Relaxed structures: Hf2AuAl

In Hf2AuAl, every Hf atom was replaced by Ti, Zr or W. Each began in the structure of Hf2AuAl, and the atoms and the lattice relaxed within its symmetry.

Hf2AuAl (I4/mmm), relaxed in SCAN+rVV10 (VASP):
{"group": "I4/mmm", "cell": {"a": 4.171, "c": 8.269}, "sites": [["Al", "2a", 0, 0, 0], ["Au", "2b", 0, 0, 0.5], ["Hf", "4d", 0, 0.5, 0.25]]}

Hf2AuAl (I4/mmm), relaxed in LAK (VASP):
{"group": "I4/mmm", "cell": {"a": 4.322, "c": 8.259}, "sites": [["Al", "2a", 0, 0, 0], ["Au", "2b", 0, 0, 0.5], ["Hf", "4d", 0, 0.5, 0.25]]}

Ti2AuAl (I4/mmm), relaxed in PBEsol (VASP):
{"group": "I4/mmm", "cell": {"a": 3.884, "c": 8.368}, "sites": [["Al", "2a", 0, 0, 0], ["Au", "2b", 0, 0, 0.5], ["Ti", "4d", 0, 0.5, 0.25]]}

Ti2AuAl (I4/mmm), relaxed in LDA (GPAW):
{"group": "I4/mmm", "cell": {"a": 3.84, "c": 8.348}, "sites": [["Al", "2a", 0, 0, 0], ["Au", "2b", 0, 0, 0.5], ["Ti", "4d", 0, 0.5, 0.25]]}

Ti2AuAl (I4/mmm), relaxed in SCAN+rVV10 (VASP):
{"group": "I4/mmm", "cell": {"a": 3.892, "c": 8.333}, "sites": [["Al", "2a", 0, 0, 0], ["Au", "2b", 0, 0, 0.5], ["Ti", "4d", 0, 0.5, 0.25]]}

Ti2AuAl (I4/mmm), relaxed in LAK (VASP):
{"group": "I4/mmm", "cell": {"a": 3.998, "c": 8.336}, "sites": [["Al", "2a", 0, 0, 0], ["Au", "2b", 0, 0, 0.5], ["Ti", "4d", 0, 0.5, 0.25]]}

Zr2AuAl (I4/mmm), relaxed in PBEsol (VASP):
{"group": "I4/mmm", "cell": {"a": 4.217, "c": 8.412}, "sites": [["Al", "2a", 0, 0, 0], ["Au", "2b", 0, 0, 0.5], ["Zr", "4d", 0, 0.5, 0.25]]}

Zr2AuAl (I4/mmm), relaxed in LDA (GPAW):
{"group": "I4/mmm", "cell": {"a": 4.155, "c": 8.414}, "sites": [["Al", "2a", 0, 0, 0], ["Au", "2b", 0, 0, 0.5], ["Zr", "4d", 0, 0.5, 0.25]]}

Zr2AuAl (I4/mmm), relaxed in SCAN+rVV10 (VASP):
{"group": "I4/mmm", "cell": {"a": 4.243, "c": 8.344}, "sites": [["Al", "2a", 0, 0, 0], ["Au", "2b", 0, 0, 0.5], ["Zr", "4d", 0, 0.5, 0.25]]}

Zr2AuAl (I4/mmm), relaxed in LAK (VASP):
{"group": "I4/mmm", "cell": {"a": 4.38, "c": 8.353}, "sites": [["Al", "2a", 0, 0, 0], ["Au", "2b", 0, 0, 0.5], ["Zr", "4d", 0, 0.5, 0.25]]}

W2AuAl (I4/mmm), unstable to distortion according to a learned potential, relaxed in PBEsol (VASP):
{"group": "I4/mmm", "cell": {"a": 3.791, "c": 8.671}, "sites": [["Al", "2a", 0, 0, 0], ["Au", "2b", 0, 0, 0.5], ["W", "4d", 0, 0.5, 0.25]]}

W2AuAl (I4/mmm), unstable to distortion according to a learned potential, relaxed in LDA (GPAW):
{"group": "I4/mmm", "cell": {"a": 3.764, "c": 8.633}, "sites": [["Al", "2a", 0, 0, 0], ["Au", "2b", 0, 0, 0.5], ["W", "4d", 0, 0.5, 0.25]]}

W2AuAl (I4/mmm), unstable to distortion according to a learned potential, relaxed in SCAN+rVV10 (VASP):
{"group": "I4/mmm", "cell": {"a": 3.766, "c": 8.662}, "sites": [["Al", "2a", 0, 0, 0], ["Au", "2b", 0, 0, 0.5], ["W", "4d", 0, 0.5, 0.25]]}

W2AuAl (I4/mmm), unstable to distortion according to a learned potential, relaxed in LAK (VASP):
{"group": "I4/mmm", "cell": {"a": 3.834, "c": 8.833}, "sites": [["Al", "2a", 0, 0, 0], ["Au", "2b", 0, 0, 0.5], ["W", "4d", 0, 0.5, 0.25]]}

Ti2AuAl (I4/mmm), held on the lattice of Hf2AuAl, spin-polarized, relaxed in r2SCAN (VASP):
{"group": "I4/mmm", "cell": {"a": 4.242, "c": 8.279}, "sites": [["Al", "2a", 0, 0, 0], ["Au", "2b", 0, 0, 0.5], ["Ti", "4d", 0, 0.5, 0.25]]}

Ti2AuAl (I4/mmm), held on the lattice of Hf2AuAl, spin-polarized, relaxed in PBEsol (VASP):
{"group": "I4/mmm", "cell": {"a": 4.197, "c": 8.29}, "sites": [["Al", "2a", 0, 0, 0], ["Au", "2b", 0, 0, 0.5], ["Ti", "4d", 0, 0.5, 0.25]]}

Ti2AuAl (I4/mmm), held on the lattice of Hf2AuAl, spin-polarized, relaxed in LDA (GPAW) (doubtful):
{"group": "I4/mmm", "cell": {"a": 4.158, "c": 8.263}, "sites": [["Al", "2a", 0, 0, 0], ["Au", "2b", 0, 0, 0.5], ["Ti", "4d", 0, 0.5, 0.25]]}

Ti2AuAl (I4/mmm), held on the lattice of Hf2AuAl, spin-polarized, relaxed in SCAN+rVV10 (VASP):
{"group": "I4/mmm", "cell": {"a": 4.17, "c": 8.272}, "sites": [["Al", "2a", 0, 0, 0], ["Au", "2b", 0, 0, 0.5], ["Ti", "4d", 0, 0.5, 0.25]]}

Ti2AuAl (I4/mmm), held on the lattice of Hf2AuAl, spin-polarized, relaxed in LAK (VASP):
{"group": "I4/mmm", "cell": {"a": 4.322, "c": 8.259}, "sites": [["Al", "2a", 0, 0, 0], ["Au", "2b", 0, 0, 0.5], ["Ti", "4d", 0, 0.5, 0.25]]}
